Relaxed structures: HfSnO4

Biaxial strain was applied to HfSnO4 in the (0001) plane. Positive strain is tensile. The atoms and the rest of the lattice relaxed, so that the only stress is the imposed one.

HfSnO4 (P-3m1), -2% biaxial strain in the (0001) plane, relaxed in PBE+D3(BJ) (VASP):
{"group": "P-3m1", "cell": {"a": 3.16, "c": 9.317}, "sites": [["Hf", "1b", 0, 0, 0.5], ["O", "2d", "1/3", "2/3", 0.393], ["O", "2d", "1/3", "2/3", 0.8883], ["Sn", "1a", 0, 0, 0]]}

HfSnO4 (P-3m1), -1% biaxial strain in the (0001) plane, relaxed in PBE+D3(BJ) (VASP):
{"group": "P-3m1", "cell": {"a": 3.192, "c": 9.257}, "sites": [["Hf", "1b", 0, 0, 0.5], ["O", "2d", "1/3", "2/3", 0.394], ["O", "2d", "1/3", "2/3", 0.8892], ["Sn", "1a", 0, 0, 0]]}

HfSnO4 (P-3m1), +1% biaxial strain in the (0001) plane, relaxed in PBE+D3(BJ) (VASP):
{"group": "P-3m1", "cell": {"a": 3.257, "c": 9.137}, "sites": [["Hf", "1b", 0, 0, 0.5], ["O", "2d", "1/3", "2/3", 0.3959], ["O", "2d", "1/3", "2/3", 0.8909], ["Sn", "1a", 0, 0, 0]]}

HfSnO4 (P-3m1), +2% biaxial strain in the (0001) plane, relaxed in PBE+D3(BJ) (VASP):
{"group": "P-3m1", "cell": {"a": 3.289, "c": 9.078}, "sites": [["Hf", "1b", 0, 0, 0.5], ["O", "2d", "1/3", "2/3", 0.3969], ["O", "2d", "1/3", "2/3", 0.8918], ["Sn", "1a", 0, 0, 0]]}

HfSnO4 (P-3m1), +2% biaxial strain in the (0001) plane, other dimensions held, relaxed in PBE+D3(BJ) (VASP):
{"group": "P-3m1", "cell": {"a": 3.289, "c": 9.197}, "sites": [["Hf", "1b", 0, 0, 0.5], ["O", "2d", "1/3", "2/3", 0.3981], ["O", "2d", "1/3", "2/3", 0.8931], ["Sn", "1a", 0, 0, 0]]}
